Relaxed structures: WMoO6

In WMoO6, every W atom was replaced by Cr, Te or Re. Each began in the structure of WMoO6, and the atoms and the lattice relaxed within its symmetry.

TeMoO6 (P21/m), held on the lattice of WMoO6, relaxed in rVV10:
{"group": "P2_1/m", "cell": {"a": 3.874, "b": 3.745, "c": 14.202, "beta": 90.22}, "sites": [["Mo", "2e", 0.4439, 0.75, 0.6058], ["O", "2e", 0.0027, 0.25, 0.0597], ["O", "2e", 0.0121, 0.25, 0.4133], ["O", "2e", 0.0153, 0.75, 0.2417], ["O", "2e", 0.4792, 0.75, 0.7243], ["O", "2e", 0.493, 0.75, 0.4322], ["O", "2e", 0.494, 0.25, 0.915], ["Te", "2e", 0.0071, 0.75, 0.1148]]}
